Computed properties of Au2Bi2O2SeS (Imma)

This crystal was modelled from AuBiOS (C2/m) by replacing 50% of the S by Se in an ordered pattern.

Method
The geometry is from r2SCAN (VASP, 520 eV cutoff) under symmetry constraints. Single-point runs followed with the hybrid HSE06 (VASP). Values from PBEsol (VASP) and the machine-learned potential SevenNet-l3i5 follow a separate relaxation.

Computing times, on virtual CPUs of a shared AMD EPYC server
Method | k-points | One run
r2SCAN (VASP) | 6×6×6 | not given
r2SCAN (GPAW) | 6×6×6 | 2.7 h on 8 CPUs
PBEsol (VASP) | 6×6×6 | not given
HSE06 (VASP) | 3×3×3 | not given
SevenNet-l3i5 | n/a | under 1 s on 1 CPU
One run is the wall time to compute the 16-atom cell from scratch, at fixed geometry with those k-points, plus any analysis of its bands, orbitals and charges, which differs between methods.

Spin-orbit coupling is left out of the properties listed below, though the crystal holds Bi. The formation energy's elemental references include the S8 molecule.

Structure
data_Au2Bi2O2SeS
_symmetry_space_group_name_H-M 'Imma'
_symmetry_Int_Tables_number 74
_cell_length_a 5.662
_cell_length_b 5.691
_cell_length_c 18.958
_cell_angle_alpha 90
_cell_angle_beta 90
_cell_angle_gamma 90
loop_
_atom_site_label
_atom_site_fract_x
_atom_site_fract_y
_atom_site_fract_z
O1 0.2483 0 0
S1 0 0.75 0.1476
Se1 0 0.25 0.3584
Au1 0.25 0.25 0.25
Au2 0.25 0.25 0.75
Bi1 0 0.25 0.0648
Bi2 0 0.25 0.5651

Bi has 4 O at 2.35 to 2.36 Å.

Properties
Method | Band gap (eV) | Formation energy (eV/atom) | Volume per atom (Å³)
r2SCAN | 0.00 | −0.687 | 19.09
HSE06 | 0.26 | n/a | n/a
PBEsol | 0.00 | −0.657 | 18.56
SevenNet-l3i5 | n/a | −0.615 | 19.22

It has no band gap in r2SCAN.

Stability
At 0 K, SevenNet-l3i5 finds it unstable against strain. Its r2SCAN energy of mixing from AuBiOS and AuBiOSe in the Cmme structure is +5 meV/atom.